Crystal record: Hf3Ru2Ni (I4/mmm)

This crystal was built from Sc3Ru2Ni (P4/mmm) by replacing Sc by Hf, then rearranging the Ni and Ru atoms into a pattern of space group I4/mmm.

How was it computed?
r2SCAN: meta-GGA DFT (our DFT code), gave the structure
HSE06: hybrid DFT (our DFT code), at the r2SCAN geometry
PBEsol: plane-wave DFT (our DFT code), relaxed for itself

Computing times, on virtual CPUs of a shared AMD EPYC server
Method | k-points | One run
r2SCAN (our DFT code) | 8×8×8 | 4.3 min on 2 CPUs
r2SCAN (VASP) | 8×8×8 | not given
PBEsol (our DFT code) | 8×8×8 | 93 s on 1 CPU
MS0 (VASP) | 8×8×8 | not given
r2SCAN (our DFT code, second run) | 8×8×8 | 96 s on 1 CPU
HSE06 (our DFT code) | 8×8×8 | 2.4 min on 16 CPUs
HSEsol (our DFT code) | 8×8×8 | 2.1 min on 16 CPUs
One run is the wall time to compute the 12-atom cell from scratch, at fixed geometry with those k-points, plus any analysis of its bands, orbitals and charges, which differs between methods.

The properties listed below are for a state with no moment on Ni. HSE06 tends to make a metal's bands too wide and its moments too large, so a GGA is often nearer to measurement. The density of states is a broadened average over interpolated bands, and can be 20% or more from the value at the Fermi level itself.

Where are the atoms?
The crystal is tetragonal (I4/mmm). Its primitive cell in fractional coordinates:
a, b, c = 4.538, 4.538, 10.179 Å; α, β, γ = 102.88°, 77.12°, 90°
Hf 0.9992 0.0008 0.0017
Hf 0.4992 0.5008 0.0017
Hf 0.8333 0.1667 0.3333
Hf 0.3333 0.6667 0.3333
Hf 0.6675 0.3325 0.665
Hf 0.1675 0.8325 0.665
Ni 0.7509 0.7491 0.4982
Ni 0.4158 0.0842 0.1685
Ru 0.2508 0.2492 0.4985
Ru 0.9159 0.5841 0.1682
Ru 0.5833 0.9167 0.8333
Ru 0.0833 0.4167 0.8333

What is known of its stability?
At 0 K, PBEsol finds no imaginary vibration at the zone centre. In r2SCAN another ordering, of space group P4/mmm, lies 15 meV/atom lower.

What does the calculation predict?
Property | r2SCAN | HSE06 | PBEsol
Formation energy (eV/atom) | −0.663 | n/a | −0.609
Volume per atom (Å³) | 16.58 | n/a | 16.26
Bulk modulus (GPa) | n/a | n/a | 194
Density of states within 0.4 eV of E_F (states/eV per atom) | 0.60 | 0.46 | 0.64
Shear modulus (GPa) | n/a | n/a | 71

It has no band gap in r2SCAN, and the states at the Fermi level are mainly Hf d and Ni d. It has none in HSE06 or HSEsol either.